Relaxed structures: YZn2Ga2

The amount of La in YZn2Ga2 was varied, by putting it in place of one Y atom in cells of 45 and 25 atoms. In each cell the atoms and the lattice relaxed.

YZn2Ga2 (I4/mmm), relaxed in r2SCAN+rVV10+SOC (doubtful: the k-mesh, or the interpolation on it, may be too coarse):
{"group": "I4/mmm", "cell": {"a": 4.055, "c": 10.75}, "sites": [["Ga", "4d", 0, 0.5, 0.25], ["Y", "2a", 0, 0, 0], ["Zn", "4e", 0, 0, 0.3904]]}

YZn2Ga2 (I4/mmm), relaxed in HSEsol (doubtful: the k-mesh, or the interpolation on it, may be too coarse):
{"group": "I4/mmm", "cell": {"a": 4.038, "c": 10.822}, "sites": [["Ga", "4d", 0, 0.5, 0.25], ["Y", "2a", 0, 0, 0], ["Zn", "4e", 0, 0, 0.3911]]}

La substituting for Y in YZn2Ga2 (I4/mmm), 11.1% La, relaxed in r2SCAN (doubtful: the k-mesh, or the interpolation on it, may be too coarse):
{"group": "I4/mmm", "cell": {"a": 12.36, "c": 10.673}, "sites": [["Ga", "4d", 0, 0.5, 0.25], ["Ga", "16k", 0.1659, 0.3341, 0.25], ["Ga", "16n", 0, 0.1681, 0.2496], ["La", "2a", 0, 0, 0], ["Y", "8h", 0.1661, 0.1661, 0.5], ["Y", "8i", 0, 0.3339, 0], ["Zn", "4e", 0, 0, 0.3879], ["Zn", "16m", 0.1687, 0.1687, 0.1114], ["Zn", "16n", 0, 0.3333, 0.3894]]}

La substituting for Y in YZn2Ga2 (I4/mmm), 11.1% La, relaxed in PBEsol (doubtful: the k-mesh, or the interpolation on it, may be too coarse):
{"group": "I4/mmm", "cell": {"a": 12.265, "c": 10.61}, "sites": [["Ga", "4d", 0, 0.5, 0.25], ["Ga", "16k", 0.166, 0.334, 0.25], ["Ga", "16n", 0, 0.1678, 0.2494], ["La", "2a", 0, 0, 0], ["Y", "8h", 0.1662, 0.1662, 0.5], ["Y", "8i", 0, 0.334, 0], ["Zn", "4e", 0, 0, 0.3884], ["Zn", "16m", 0.1686, 0.1686, 0.111], ["Zn", "16n", 0, 0.3332, 0.3896]]}

La substituting for Y in YZn2Ga2 (I4/mmm), 11.1% La, relaxed in HSE06 (doubtful: the k-mesh, or the interpolation on it, may be too coarse):
{"group": "I4/mmm", "cell": {"a": 12.414, "c": 10.811}, "sites": [["Ga", "4d", 0, 0.5, 0.25], ["Ga", "16k", 0.166, 0.334, 0.25], ["Ga", "16n", 0, 0.1679, 0.2494], ["La", "2a", 0, 0, 0], ["Y", "8h", 0.1661, 0.1661, 0.5], ["Y", "8i", 0, 0.3339, 0], ["Zn", "4e", 0, 0, 0.3886], ["Zn", "16m", 0.1687, 0.1687, 0.1108], ["Zn", "16n", 0, 0.3332, 0.3899]]}

La substituting for Y in YZn2Ga2 (I4/mmm), 20% La, relaxed in r2SCAN (doubtful: the k-mesh, or the interpolation on it, may be too coarse):
{"group": "I4/m", "cell": {"a": 9.237, "c": 10.697}, "sites": [["Ga", "4d", 0, 0.5, 0.25], ["Ga", "16i", 0.0997, 0.2006, 0.2485], ["La", "2a", 0, 0, 0], ["Y", "8h", 0.1002, 0.7004, 0.5], ["Zn", "4e", 0, 0, 0.3883], ["Zn", "16i", 0.1022, 0.6962, 0.1111]]}

La substituting for Y in YZn2Ga2 (I4/mmm), 20% La, relaxed in PBEsol (doubtful: the k-mesh, or the interpolation on it, may be too coarse):
{"group": "I4/m", "cell": {"a": 9.172, "c": 10.619}, "sites": [["Ga", "4d", 0, 0.5, 0.25], ["Ga", "16i", 0.0995, 0.2004, 0.2482], ["La", "2a", 0, 0, 0], ["Y", "8h", 0.1002, 0.7003, 0.5], ["Zn", "4e", 0, 0, 0.3886], ["Zn", "16i", 0.1024, 0.6962, 0.1109]]}

La substituting for Y in YZn2Ga2 (I4/mmm), 20% La, relaxed in r2SCAN+rVV10+SOC (doubtful: the k-mesh, or the interpolation on it, may be too coarse):
{"group": "I4/m", "cell": {"a": 9.191, "c": 10.665}, "sites": [["Ga", "4d", 0, 0.5, 0.25], ["Ga", "16i", 0.0997, 0.2006, 0.2484], ["La", "2a", 0, 0, 0], ["Y", "8h", 0.1002, 0.7004, 0.5], ["Zn", "4e", 0, 0, 0.3884], ["Zn", "16i", 0.1022, 0.6962, 0.111]]}

La substituting for Y in YZn2Ga2 (I4/mmm), 20% La, relaxed in HSE06 (doubtful: the k-mesh, or the interpolation on it, may be too coarse):
{"group": "I4/m", "cell": {"a": 9.275, "c": 10.839}, "sites": [["Ga", "4d", 0, 0.5, 0.25], ["Ga", "16i", 0.0995, 0.2004, 0.2481], ["La", "2a", 0, 0, 0], ["Y", "8h", 0.1002, 0.7002, 0.5], ["Zn", "4e", 0, 0, 0.389], ["Zn", "16i", 0.1025, 0.696, 0.1105]]}

La substituting for Y in YZn2Ga2 (I4/mmm), 20% La, relaxed in HSEsol (doubtful: the k-mesh, or the interpolation on it, may be too coarse):
{"group": "I4/m", "cell": {"a": 9.156, "c": 10.721}, "sites": [["Ga", "4d", 0, 0.5, 0.25], ["Ga", "16i", 0.0995, 0.2004, 0.2481], ["La", "2a", 0, 0, 0], ["Y", "8h", 0.1002, 0.7003, 0.5], ["Zn", "4e", 0, 0, 0.389], ["Zn", "16i", 0.1025, 0.696, 0.1104]]}
